Relaxed structures: Au2AgZn

In Au2AgZn, a fraction x of the Zn atoms was replaced by Cd. Every composition used one cell of 8 atoms with 2 of these sites, and the atoms and the lattice relaxed.

Au2AgZn (P4/mmm), relaxed in r2SCAN (our DFT code):
{"group": "P4/mmm", "cell": {"a": 2.983, "c": 7.417}, "sites": [["Ag", "1a", 0, 0, 0], ["Au", "2h", 0.5, 0.5, 0.2721], ["Zn", "1b", 0, 0, 0.5]]}

Au2AgZn (P4/mmm), relaxed in TM (VASP):
{"group": "P4/mmm", "cell": {"a": 2.952, "c": 7.391}, "sites": [["Ag", "1a", 0, 0, 0], ["Au", "2h", 0.5, 0.5, 0.2703], ["Zn", "1b", 0, 0, 0.5]]}

Au2AgZn (P4/mmm), relaxed in HSE06 (our DFT code):
{"group": "P4/mmm", "cell": {"a": 2.966, "c": 7.606}, "sites": [["Ag", "1a", 0, 0, 0], ["Au", "2h", 0.5, 0.5, 0.2703], ["Zn", "1b", 0, 0, 0.5]]}

Au4Ag2ZnCd (I4/mmm), relaxed in PBEsol (our DFT code):
{"group": "I4/mmm", "cell": {"a": 4.14, "c": 15.667}, "sites": [["Ag", "4e", 0, 0, 0.2496], ["Au", "8g", 0, 0.5, 0.122], ["Cd", "2a", 0, 0, 0], ["Zn", "2b", 0, 0, 0.5]]}

Au4Ag2ZnCd (I4/mmm), relaxed in TM (VASP):
{"group": "I4/mmm", "cell": {"a": 4.138, "c": 15.768}, "sites": [["Ag", "4e", 0, 0, 0.2497], ["Au", "8g", 0, 0.5, 0.1221], ["Cd", "2a", 0, 0, 0], ["Zn", "2b", 0, 0, 0.5]]}

Au4Ag2ZnCd (I4/mmm), relaxed in HSE06 (our DFT code):
{"group": "I4/mmm", "cell": {"a": 4.227, "c": 15.679}, "sites": [["Ag", "4e", 0, 0, 0.2497], ["Au", "8g", 0, 0.5, 0.1214], ["Cd", "2a", 0, 0, 0], ["Zn", "2b", 0, 0, 0.5]]}

Au2AgCd (P4/mmm), relaxed in r2SCAN (our DFT code):
{"group": "P4/mmm", "cell": {"a": 3.066, "c": 7.686}, "sites": [["Ag", "1a", 0, 0, 0], ["Au", "2h", 0.5, 0.5, 0.2474], ["Cd", "1b", 0, 0, 0.5]]}

Au2AgCd (P4/mmm), relaxed in PBEsol (our DFT code):
{"group": "P4/mmm", "cell": {"a": 2.981, "c": 7.854}, "sites": [["Ag", "1a", 0, 0, 0], ["Au", "2h", 0.5, 0.5, 0.2468], ["Cd", "1b", 0, 0, 0.5]]}

Au2AgCd (P4/mmm), relaxed in TM (VASP):
{"group": "P4/mmm", "cell": {"a": 2.98, "c": 7.906}, "sites": [["Ag", "1a", 0, 0, 0], ["Au", "2h", 0.5, 0.5, 0.2465], ["Cd", "1b", 0, 0, 0.5]]}

Au2AgCd (P4/mmm), relaxed in HSE06 (our DFT code):
{"group": "P4/mmm", "cell": {"a": 3.035, "c": 7.91}, "sites": [["Ag", "1a", 0, 0, 0], ["Au", "2h", 0.5, 0.5, 0.248], ["Cd", "1b", 0, 0, 0.5]]}
